Computed properties of SnAs2CSe5 (P3m1)

This crystal was modelled from GeAs2CTe5 (P3m1; itself made from Ge2As2Te5 by substitution) by replacing Te by Se, then replacing Ge by Sn.

Structure relaxed by rev-vdW-DF2 in the program VASP. Also run on that structure: LDA (GPAW).

Computing times, on virtual CPUs of a shared server
Method | k-points | One run
rev-vdW-DF2 (VASP) | 10×10×2 | not given
LDA (GPAW) | 10×10×2 | 2.9 min on 2 CPUs
One run is the wall time to compute the 9-atom cell from scratch, at fixed geometry with those k-points, plus any analysis of its bands, orbitals and charges, which differs between methods.

A machine-learned potential finds that this structure, once disturbed, distorts and gains at least 238 meV per atom. The formation energy's elemental references include diamond-cubic C.

The crystal is trigonal (P3m1). Its primitive cell in POSCAR format:
SnAs2CSe5
1.0
3.7977 0 0
-1.8988 3.2889 0
0 0 15.5153
C Sn As Se
1 1 2 5
Direct
0.3333 0.6667 0.6267
0.6667 0.3333 0.4118
0 0 0.8106
0 0 0.1705
0.6667 0.3333 0.693
0.3333 0.6667 0.9036
0.6667 0.3333 0.0741
0 0 0.5282
0.3333 0.6667 0.2815

Sn has 6 Se at 2.84 to 2.98 Å; As has 6 Se at 2.63 to 2.85 Å.

Property | Method and value
Band gap (eV) | LDA gives 0.03
Formation energy (eV/atom) | rev-vdW-DF2 gives 0.342
Volume per atom (Å³) | rev-vdW-DF2 gives 21.53

In rev-vdW-DF2 it is unstable against its elements.